Relaxed structures: WIrCo2

In WIrCo2, one Co atom in 16 (next to 6 Co, 2 Ir and 4 W) was replaced by Mn or Ru. All runs used one cell of 32 atoms, in which the atoms and the lattice relaxed.

WIrCo2 (Ama2), spin-polarized, relaxed in PBEsol:
{"group": "Ama2", "cell": {"a": 4.185, "b": 9.113, "c": 5.192}, "sites": [["Co", "4b", 0.25, 0.1647, 0.4821], ["Co", "4b", 0.25, 0.4197, 0.7411], ["Ir", "4b", 0.25, 0.4149, 0.2283], ["W", "4b", 0.25, 0.1671, 0.9993]]}

Mn substituting for Co (next to 6 Co, 2 Ir and 4 W) in WIrCo2 (Ama2), 1 in 16, spin-polarized, relaxed in PBEsol:
32
Lattice="4.1849 -0.0044 5.2 4.1849 0.0044 -5.2 0 9.1038 -0.0077" pbc="T T T"
Co 3.139 3.824 -3.856
Co 5.231 5.286 -3.857
Ir 5.229 0.781 -3.79
Ir 3.139 8.327 -3.789
W 5.231 3.036 -2.6
W 3.139 6.069 -2.597
Co 3.139 1.493 -2.502
Co 5.23 7.605 -2.514
Co 1.048 0.732 -1.262
Co 5.229 0.732 -1.262
Co 3.139 8.378 -1.267
Mn 7.324 8.379 -1.267
Ir 3.139 3.776 -1.189
Ir 7.324 3.776 -1.19
Ir 1.048 5.327 -1.189
Ir 5.229 5.327 -1.189
W 3.139 1.522 0.007
W 7.324 1.507 -0.003
W 1.031 7.586 -0.004
W 5.246 7.586 -0.004
Co 1.048 3.056 0.09
Co 5.229 3.056 0.09
Co 7.324 6.049 0.09
Co 3.139 6.05 0.092
Co 3.139 3.823 1.341
Co 5.232 5.281 1.343
Ir 5.233 0.777 1.41
Ir 3.139 8.332 1.404
W 5.231 3.032 2.6
W 3.139 6.08 2.609
Co 3.139 1.493 2.692
Co 5.232 7.601 2.686

Mn substituting for Co (next to 6 Co, 2 Ir and 4 W) in WIrCo2 (Ama2), 1 in 16, spin-polarized, relaxed in r2SCAN (doubtful):
32
Lattice="4.2473 0.0145 5.2203 4.2473 -0.0145 -5.2203 0 9.1996 0.0254" pbc="T T T"
Co 3.185 3.84 -3.854
Co 5.306 5.318 -3.859
Ir 5.313 0.791 -3.8
Ir 3.185 8.401 -3.817
W 5.306 3.038 -2.573
W 3.185 6.142 -2.599
Co 3.185 1.501 -2.513
Co 5.292 7.67 -2.49
Co 1.073 0.744 -1.22
Co 5.298 0.744 -1.22
Ir 3.185 3.797 -1.201
Ir 7.433 3.801 -1.199
Ir 1.06 5.401 -1.204
Ir 5.311 5.401 -1.204
Co 3.185 8.451 -1.238
W 3.185 1.554 0.027
W 7.433 1.601 0.073
Co 1.069 3.103 0.112
Co 5.302 3.103 0.112
Co 3.185 6.093 0.097
Co 7.433 6.096 0.098
W 1.102 7.627 0.058
W 5.269 7.627 0.058
Ir 5.305 0.806 1.42
Co 3.185 3.858 1.372
Co 5.313 5.332 1.362
Ir 3.185 8.391 1.397
W 5.312 3.052 2.647
W 3.185 6.111 2.611
Co 3.185 1.549 2.688
Co 5.326 7.684 2.731
Mn 3.185 8.529 3.929

Ru substituting for Co (next to 6 Co, 2 Ir and 4 W) in WIrCo2 (Ama2), 1 in 16, spin-polarized, relaxed in PBEsol:
32
Lattice="4.1931 0.0015 5.2178 4.1931 -0.0015 -5.2178 0 9.1242 0.0026" pbc="T T T"
Co 3.145 3.829 -3.861
Co 5.24 5.29 -3.867
Ir 5.232 0.779 -3.801
Ir 3.145 8.339 -3.77
W 5.24 3.037 -2.603
W 3.145 6.078 -2.6
Co 3.145 1.501 -2.507
Co 5.235 7.605 -2.531
Co 1.071 0.759 -1.258
Co 5.218 0.759 -1.258
Co 3.145 8.391 -1.259
Ru 7.338 8.399 -1.266
Ir 3.145 3.784 -1.189
Ir 7.338 3.787 -1.19
Ir 1.047 5.338 -1.192
Ir 5.243 5.338 -1.192
W 3.145 1.531 0.015
W 7.338 1.55 0.026
W 1.054 7.583 0.027
W 5.235 7.583 0.027
Co 1.049 3.066 0.096
Co 5.24 3.066 0.096
Co 3.145 6.053 0.091
Co 7.338 6.055 0.105
Ir 5.251 0.781 1.417
Co 3.145 3.825 1.351
Co 5.243 5.291 1.35
Ir 3.145 8.35 1.382
W 5.243 3.039 2.615
W 3.145 6.066 2.592
Co 3.145 1.523 2.691
Co 5.248 7.607 2.687

Ru substituting for Co (next to 6 Co, 2 Ir and 4 W) in WIrCo2 (Ama2), 1 in 16, spin-polarized, relaxed in r2SCAN (doubtful):
32
Lattice="4.2391 0.0005 5.2493 4.2391 -0.0005 -5.2493 0 9.1792 0.0009" pbc="T T T"
Co 3.179 3.851 -3.883
Co 5.295 5.328 -3.883
Ir 5.291 0.802 -3.842
Ir 3.179 8.374 -3.798
W 5.296 3.047 -2.609
W 3.179 6.124 -2.595
Co 5.294 7.657 -2.557
Co 3.179 1.511 -2.53
Co 1.078 0.773 -1.265
Co 5.28 0.773 -1.265
Co 3.179 8.433 -1.257
Ru 7.418 8.44 -1.263
Ir 3.179 3.787 -1.214
Ir 7.418 3.79 -1.217
Ir 1.057 5.386 -1.212
Ir 5.301 5.386 -1.212
W 3.179 1.545 0.023
W 7.418 1.557 0.028
W 1.058 7.623 0.031
W 5.301 7.623 0.031
Co 1.06 3.093 0.097
Co 5.299 3.093 0.097
Co 3.179 6.08 0.095
Co 7.418 6.083 0.114
Ir 5.307 0.802 1.407
Co 3.179 3.843 1.363
Co 5.302 5.329 1.366
Ir 3.179 8.381 1.378
W 5.302 3.047 2.641
W 3.179 6.118 2.627
Co 3.179 1.529 2.695
Co 5.304 7.658 2.693
